ZrTiTa2Si2 (Amm2)

The starting structure is that of TiSi2 (Cmcm), with half of the Si replaced by Ta and half of the Ti replaced by Zr in one ordered arrangement.

The geometry is from r2SCAN (VASP, 450 eV cutoff) under symmetry constraints. Single-point runs followed with PBEsol (GPAW). Values from LDA (VASP) and the machine-learned potential PET-MAD-S 1.6 follow a separate relaxation.

Computing times, on virtual CPUs of a shared server
Method | k-points | One run
r2SCAN (VASP) | 10×8×10 | not given
r2SCAN (GPAW) | 10×8×10 | 7.9 min on 8 CPUs
LDA (VASP) | 10×8×10 | not given
PBEsol (GPAW) | 10×8×10 | 9.2 min on 2 CPUs
SCAN (VASP) | 10×8×10 | not given
PET-MAD-S 1.6 | n/a | under 1 s on 1 CPU
One run is the wall time to compute the 6-atom cell from scratch, at fixed geometry with those k-points, plus any analysis of its bands, orbitals and charges, which differs between methods.

A machine-learned potential finds that this structure, once disturbed, distorts and gains at least 95 meV per atom. The density of states is a broadened average over interpolated bands, and can be 20% or more from the value at the Fermi level itself.

{"space_group": "Amm2 (No. 38)", "abc_angstrom": [4.525, 3.665, 12.238], "angles": [90, 90, 90], "sites": [["Si", "2b", 0.5, 0, 0.7484], ["Si", "2a", 0, 0, 0.2452], ["Ti", "2b", 0.5, 0, 0.0968], ["Zr", "2a", 0, 0, 0.9055], ["Ta", "2b", 0.5, 0, 0.4026], ["Ta", "2a", 0, 0, 0.6015]]}

Property | Method and value
Formation energy (eV/atom) | r2SCAN gives −0.235, LDA gives −0.285, PET-MAD-S 1.6 gives −0.266
Volume per atom (Å³) | r2SCAN gives 16.91, LDA gives 16.21, PET-MAD-S 1.6 gives 16.82
Density of states at E_F (states/eV per atom) | r2SCAN gives 0.76, LDA gives 0.87, PBEsol gives 0.86

It has no band gap in r2SCAN, and the states at the Fermi level are mainly Ta d and Ti d.

At 0 K, PET-MAD-S 1.6 finds it unstable, with imaginary vibration at the zone centre (down to 105i cm⁻¹).